Relaxed structures: HfTiMo2Si4

The amount of Ge in HfTiMo2Si4 was varied, by putting it in place of one Si atom (next to 2 Hf, 3 Mo, 6 Si and 1 Ti) in cells of 32, 16 and 8 atoms. In each cell the atoms and the lattice relaxed.

HfTiMo2Si4 (Pmm2), relaxed in TPSS (VASP):
{"group": "Pmm2", "cell": {"a": 2.985, "b": 7.983, "c": 5.159}, "sites": [["Hf", "1d", 0.5, 0.5, 0.468], ["Mo", "1a", 0, 0, 0.9691], ["Mo", "1c", 0.5, 0, 0.4663], ["Si", "2g", 0, 0.2345, 0.6418], ["Si", "2h", 0.5, 0.2388, 0.1255], ["Ti", "1b", 0, 0.5, 0.9681]]}

Ge substituting for Si (next to 2 Hf, 3 Mo, 6 Si and 1 Ti) in HfTiMo2Si4 (Pmm2), 6.25% Ge, relaxed in PBE (Quantum ESPRESSO):
32
Lattice="-6.0766 0.0043 -5.2685 6.0766 0.0043 -5.2685 0 -7.8934 -5.2621" pbc="T T T"
Mo -1.515 -7.801 -13.345
Mo 1.515 -7.801 -13.345
Si 0 -6.041 -12.324
Ti 0 -3.912 -10.682
Si -4.531 -6.011 -9.954
Si 4.531 -6.011 -9.954
Si -1.545 -6.021 -9.949
Si 1.545 -6.021 -9.949
Si -1.498 -1.867 -9.769
Si 1.498 -1.867 -9.769
Mo -1.529 -7.8 -8.085
Mo 1.529 -7.8 -8.085
Hf -4.545 -4.028 -8.083
Hf -1.517 -4.022 -8.071
Hf 1.517 -4.022 -8.071
Hf 4.545 -4.028 -8.083
Si -3.025 -1.83 -7.277
Si 3.025 -1.83 -7.277
Si 0 -1.831 -7.225
Si 0 -6.054 -7.061
Si -3.04 -6.051 -7.047
Si 3.04 -6.051 -7.047
Ti -3.043 -3.855 -5.443
Ti 0 -3.889 -5.442
Ti 3.043 -3.855 -5.443
Mo -3.045 -0.081 -5.439
Mo 0 -0.054 -5.43
Mo 3.045 -0.081 -5.439
Si -1.52 -1.873 -4.528
Si 1.52 -1.873 -4.528
Ge 0 -1.869 -1.942
Mo 0 -0.032 -0.141

Ge substituting for Si (next to 2 Hf, 3 Mo, 6 Si and 1 Ti) in HfTiMo2Si4 (Pmm2), 12.5% Ge, relaxed in PBE (Quantum ESPRESSO):
16
Lattice="-3.0467 0.0021 -5.2671 3.0467 0.0021 -5.2671 0 -7.9078 0.0031" pbc="T T T"
Ge 0 -1.868 -7.172
Si 0 -6.055 -7.122
Mo 0 -7.862 -5.409
Ti 0 -3.999 -5.419
Si -1.619 -6.026 -4.673
Si 1.619 -6.026 -4.673
Si -1.438 -1.876 -4.529
Si 1.438 -1.876 -4.529
Mo -1.515 -7.822 -2.816
Mo 1.515 -7.822 -2.816
Hf -1.511 -4.031 -2.813
Hf 1.511 -4.031 -2.813
Si 0 -1.841 -2.02
Si 0 -6.063 -1.76
Ti 0 -3.819 -0.171
Mo 0 -0.128 -0.166

Ge substituting for Si (next to 2 Hf, 3 Mo, 6 Si and 1 Ti) in HfTiMo2Si4 (Pmm2), 25% Ge, relaxed in PBE (Quantum ESPRESSO):
8
Lattice="-3.0576 0 0 0 0.0051 -5.2884 0 -7.9216 0.0075" pbc="T T T"
Si -1.529 -6.041 -4.727
Si -1.529 -1.872 -4.509
Mo -1.529 -7.77 -2.834
Hf -1.529 -4.09 -2.831
Ge 0 -1.867 -2.013
Si 0 -6.069 -1.755
Ti 0 -3.89 -0.157
Mo 0 -0.068 -0.15

Ge substituting for Si (next to 2 Hf, 3 Mo, 6 Si and 1 Ti) in HfTiMo2Si4 (Pmm2), 25% Ge, relaxed in TPSS (VASP):
8
Lattice="-3.011 0 0 0 0.0032 -5.2154 0 -7.9767 0.0045" pbc="T T T"
Si -1.505 -6.077 -4.651
Si -1.505 -1.894 -4.461
Mo -1.505 -7.843 -2.796
Hf -1.505 -4.099 -2.791
Ge 0 -1.889 -1.971
Si 0 -6.102 -1.747
Ti 0 -3.935 -0.157
Mo 0 -0.056 -0.152
